Relaxed structures: NbPd3

The amount of Li in NbPd3 was varied, by putting it in place of one Pd atom (site 1 of 2) in cells of 36, 20 and 8 atoms. In each cell the atoms and the lattice relaxed.

Li substituting for Pd (site 1 of 2) in NbPd3 (I4/mmm), 3.7% Li, relaxed in r2SCAN (our DFT code):
{"group": "I4/mmm", "cell": {"a": 11.728, "c": 7.97}, "sites": [["Li", "2b", 0, 0, 0.5], ["Nb", "2a", 0, 0, 0], ["Nb", "8h", 0.1707, 0.1707, 0.5], ["Nb", "8i", 0, 0.3334, 0], ["Pd", "4d", 0, 0.5, 0.25], ["Pd", "8h", 0.1653, 0.1653, 0], ["Pd", "8j", 0, 0.3338, 0.5], ["Pd", "16k", 0.1664, 0.3336, 0.25], ["Pd", "16n", 0, 0.1643, 0.2569]]}

Li substituting for Pd (site 1 of 2) in NbPd3 (I4/mmm), 3.7% Li, relaxed in PBEsol (our DFT code):
{"group": "I4/mmm", "cell": {"a": 11.652, "c": 7.915}, "sites": [["Li", "2b", 0, 0, 0.5], ["Nb", "2a", 0, 0, 0], ["Nb", "8h", 0.1704, 0.1704, 0.5], ["Nb", "8i", 0, 0.3333, 0], ["Pd", "4d", 0, 0.5, 0.25], ["Pd", "8h", 0.1657, 0.1657, 0], ["Pd", "8j", 0, 0.3336, 0.5], ["Pd", "16k", 0.1664, 0.3336, 0.25], ["Pd", "16n", 0, 0.1645, 0.2561]]}

Li substituting for Pd (site 1 of 2) in NbPd3 (I4/mmm), 3.7% Li, relaxed in HSE06 (our DFT code):
{"group": "I4/mmm", "cell": {"a": 11.69, "c": 7.946}, "sites": [["Li", "2b", 0, 0, 0.5], ["Nb", "2a", 0, 0, 0], ["Nb", "8h", 0.1711, 0.1711, 0.5], ["Nb", "8i", 0, 0.3335, 0], ["Pd", "4d", 0, 0.5, 0.25], ["Pd", "8h", 0.1652, 0.1652, 0], ["Pd", "8j", 0, 0.334, 0.5], ["Pd", "16k", 0.1664, 0.3336, 0.25], ["Pd", "16n", 0, 0.1643, 0.2574]]}

Li substituting for Pd (site 1 of 2) in NbPd3 (I4/mmm), 3.7% Li, relaxed in HSE12s (our DFT code):
{"group": "I4/mmm", "cell": {"a": 11.673, "c": 7.929}, "sites": [["Li", "2b", 0, 0, 0.5], ["Nb", "2a", 0, 0, 0], ["Nb", "8h", 0.1712, 0.1712, 0.5], ["Nb", "8i", 0, 0.3336, 0], ["Pd", "4d", 0, 0.5, 0.25], ["Pd", "8h", 0.1649, 0.1649, 0], ["Pd", "8j", 0, 0.3342, 0.5], ["Pd", "16k", 0.1664, 0.3336, 0.25], ["Pd", "16n", 0, 0.1642, 0.2579]]}

Li substituting for Pd (site 1 of 2) in NbPd3 (I4/mmm), 6.67% Li, relaxed in r2SCAN (our DFT code):
{"group": "I4/m", "cell": {"a": 8.759, "c": 7.914}, "sites": [["Li", "2b", 0, 0, 0.5], ["Nb", "2a", 0, 0, 0], ["Nb", "8h", 0.1025, 0.6925, 0.5], ["Pd", "4d", 0, 0.5, 0.25], ["Pd", "8h", 0.0981, 0.703, 0], ["Pd", "16i", 0.0986, 0.197, 0.2585]]}

Li substituting for Pd (site 1 of 2) in NbPd3 (I4/mmm), 6.67% Li, relaxed in PBEsol (our DFT code):
{"group": "I4/m", "cell": {"a": 8.7, "c": 7.866}, "sites": [["Li", "2b", 0, 0, 0.5], ["Nb", "2a", 0, 0, 0], ["Nb", "8h", 0.1026, 0.6927, 0.5], ["Pd", "4d", 0, 0.5, 0.25], ["Pd", "8h", 0.0987, 0.7023, 0], ["Pd", "16i", 0.0986, 0.1973, 0.2575]]}

Li substituting for Pd (site 1 of 2) in NbPd3 (I4/mmm), 6.67% Li, relaxed in HSE06 (our DFT code):
{"group": "I4/m", "cell": {"a": 8.733, "c": 7.888}, "sites": [["Li", "2b", 0, 0, 0.5], ["Nb", "2a", 0, 0, 0], ["Nb", "8h", 0.1024, 0.692, 0.5], ["Pd", "4d", 0, 0.5, 0.25], ["Pd", "8h", 0.0971, 0.7035, 0], ["Pd", "16i", 0.0988, 0.1969, 0.2594]]}

Li substituting for Pd (site 1 of 2) in NbPd3 (I4/mmm), 6.67% Li, relaxed in HSE12s (our DFT code):
{"group": "I4/m", "cell": {"a": 8.725, "c": 7.866}, "sites": [["Li", "2b", 0, 0, 0.5], ["Nb", "2a", 0, 0, 0], ["Nb", "8h", 0.1026, 0.6918, 0.5], ["Pd", "4d", 0, 0.5, 0.25], ["Pd", "8h", 0.0968, 0.7042, 0], ["Pd", "16i", 0.0988, 0.1969, 0.26]]}

Li substituting for Pd (site 1 of 2) in NbPd3 (I4/mmm), 16.7% Li, relaxed in r2SCAN (our DFT code):
8
Lattice="-1.9617 1.9617 -3.882 1.9617 -1.9617 -3.882 -3.9546 -3.9546 0" pbc="T T T"
Nb -1.977 -1.977 -3.882
Li 0 0 -3.882
Pd -2.007 -3.969 -1.941
Pd -3.969 -2.007 -1.941
Pd 0.014 -1.948 -1.941
Pd -1.948 0.014 -1.941
Pd -1.977 -1.977 0
Nb 0 0 0

Li substituting for Pd (site 1 of 2) in NbPd3 (I4/mmm), 16.7% Li, relaxed in PBEsol (our DFT code):
8
Lattice="-1.9459 1.9459 -3.8678 1.9459 -1.9459 -3.8678 -3.9213 -3.9213 0" pbc="T T T"
Nb -1.961 -1.961 -3.868
Li 0 0 -3.868
Pd -1.988 -3.934 -1.934
Pd -3.934 -1.988 -1.934
Pd 0.013 -1.933 -1.934
Pd -1.933 0.013 -1.934
Pd -1.961 -1.961 0
Nb 0 0 0

Li substituting for Pd (site 1 of 2) in NbPd3 (I4/mmm), 16.7% Li, relaxed in LDA (GPAW):
8
Lattice="-1.9286 1.9286 -3.8349 1.9286 -1.9286 -3.8349 -3.8863 -3.8863 0" pbc="T T T"
Nb -1.943 -1.943 -3.835
Li 0 0 -3.835
Pd -1.97 -3.899 -1.917
Pd -3.899 -1.97 -1.917
Pd 0.013 -1.916 -1.917
Pd -1.916 0.013 -1.917
Pd -1.943 -1.943 0
Nb 0 0 0

Li substituting for Pd (site 1 of 2) in NbPd3 (I4/mmm), 16.7% Li, relaxed in HSE06 (our DFT code):
8
Lattice="-1.9561 1.9561 -3.8644 1.9561 -1.9561 -3.8644 -3.946 -3.946 0" pbc="T T T"
Nb -1.973 -1.973 -3.864
Li 0 0 -3.864
Pd -2.005 -3.961 -1.932
Pd -3.961 -2.005 -1.932
Pd 0.015 -1.941 -1.932
Pd -1.941 0.015 -1.932
Pd -1.973 -1.973 0
Nb 0 0 0

Li substituting for Pd (site 1 of 2) in NbPd3 (I4/mmm), 16.7% Li, relaxed in HSE12s (our DFT code):
8
Lattice="-1.9555 1.9555 -3.853 1.9555 -1.9555 -3.853 -3.9429 -3.9429 0" pbc="T T T"
Nb -1.971 -1.971 -3.853
Li 0 0 -3.853
Pd -2.003 -3.959 -1.927
Pd -3.959 -2.003 -1.927
Pd 0.016 -1.94 -1.927
Pd -1.94 0.016 -1.927
Pd -1.971 -1.971 0
Nb 0 0 0

Li substituting for Pd (site 1 of 2) in NbPd3 (I4/mmm), 16.7% Li, relaxed in AM05 (SIESTA):
8
Lattice="-1.9426 1.9426 -3.8626 1.9426 -1.9426 -3.8626 -3.9142 -3.9142 0" pbc="T T T"
Nb -1.957 -1.957 -3.863
Li 0 0 -3.863
Pd -1.984 -3.926 -1.931
Pd -3.926 -1.984 -1.931
Pd 0.012 -1.93 -1.931
Pd -1.93 0.012 -1.931
Pd -1.957 -1.957 0
Nb 0 0 0
